Crystal record: Nb4Zn3 (P6/mmm)

This crystal was modelled from Nb4Al3 (P6/mmm) by replacing Al by Zn.

Structure relaxed by PBEsol in the program VASP. Relaxed separately: the hybrid HSE06 (VASP), the machine-learned potential PET-OMAD-S and r2SCAN (VASP).

Computing times, on virtual CPUs of a shared Intel Xeon server
Method | k-points | One run
PBEsol (VASP) | 8×8×7 | 86 s on 1 CPU
r2SCAN (VASP) | 8×8×7 | 3.6 min on 2 CPUs
mBEEF (VASP) | 8×8×7 | 2.6 min on 4 CPUs
HSE06 (VASP) | 6×6×6 | 15 min on 16 CPUs
PET-OMAD-S | n/a | under 1 s on 1 CPU
One run is the wall time to compute the 7-atom cell from scratch, at fixed geometry with those k-points, plus any analysis of its bands, orbitals and charges, which differs between methods. HSE06 (VASP) takes its exact exchange from every second k-point along each axis.

HSE06 tends to make a metal's bands too wide and its moments too large, so a GGA is often nearer to measurement. The density of states is a broadened average over interpolated bands, and can be 20% or more from the value at the Fermi level itself.

Property | PBEsol | HSE06 | PET-OMAD-S | r2SCAN
Formation energy (eV/atom) | −0.128 | −0.156 | −0.125 | −0.164
Volume per atom (Å³) | 15.70 | 16.03 | 15.73 | 16.07
Bulk modulus (GPa) | 172 | n/a | 152 | n/a
Density of states at E_F (states/eV per atom) | 0.64 | 0.34 | n/a | 0.55
Shear modulus (GPa) | 98 | n/a | 80 | n/a
Debye temperature from elasticity (K) | 447 | n/a | 405 | n/a
Highest phonon at Γ (cm⁻¹) | 299 | n/a | 293 | n/a

It has no band gap in PBEsol, and the states at the Fermi level are mainly Nb d. It has none in HSE06 either. With 11×11×10 k-points in place of 8×8×7, PBEsol gives a density of states at E_F of 0.56 states/eV per atom.

At 0 K, PBEsol finds no imaginary vibration at the zone centre.

The crystal is hexagonal (P6/mmm). Its primitive cell in JSON:
{"lattice_angstrom": [[5.0216, 0.0, 0.0], [-2.5108, 4.3488, 0.0], [0.0, 0.0, 5.0335]], "species": ["Zn", "Zn", "Zn", "Nb", "Nb", "Nb", "Nb"], "fractional": [[0.5, 0.0, 0.5], [0.5, 0.5, 0.5], [0.0, 0.5, 0.5], [0.3333, 0.6667, 0.0], [0.6667, 0.3333, 0.0], [0.0, 0.0, 0.2351], [0.0, 0.0, 0.7649]]}